Relaxed structures: Mo2SSeTe2

The amount of Sb in Mo2SSeTe2 was varied, by putting it in place of one Te atom (site 2 of 2) in cells of 24 and 12 atoms. In each cell the atoms and the lattice relaxed.

Sb substituting for Te (site 2 of 2) in Mo2SSeTe2 (P3m1), 12.5% Sb, relaxed in PBE+D3(BJ) (VASP):
{"group": "P3m1", "cell": {"a": 6.635, "c": 13.162}, "sites": [["Mo", "1a", 0, 0, 0.2569], ["Mo", "1c", "2/3", "1/3", 0.7478], ["Mo", "3d", 0, 0.5, 0.2569], ["Mo", "3d", 0.165, 0.33, 0.7489], ["S", "1c", "2/3", "1/3", 0.3708], ["S", "3d", 0.1666, 0.3332, 0.3708], ["Sb", "1a", 0, 0, 0.595], ["Se", "1c", "2/3", "1/3", 0.1296], ["Se", "3d", 0.1667, 0.3334, 0.1296], ["Te", "1a", 0, 0, 0.8933], ["Te", "3d", 0.0005, 0.5003, 0.6034], ["Te", "3d", 0.0007, 0.5004, 0.8926]]}

Sb substituting for Te (site 2 of 2) in Mo2SSeTe2 (P3m1), 25% Sb, relaxed in PBE+D3(BJ) (VASP):
12
Lattice="1.652 -2.8614 0 1.652 2.8614 0 0 0 26.5016" pbc="T T T"
Se 0 0 1.658
Mo 1.652 -0.954 3.337
S 0 0 4.843
Sb 1.652 -0.954 7.892
Mo 0 0 10
Te 1.652 -0.954 11.883
Se 0 0 15.031
Mo 1.652 -0.954 16.713
S 0 0 18.214
Te 1.652 -0.954 21.248
Mo 0 0 23.147
Te 1.652 -0.954 25.044
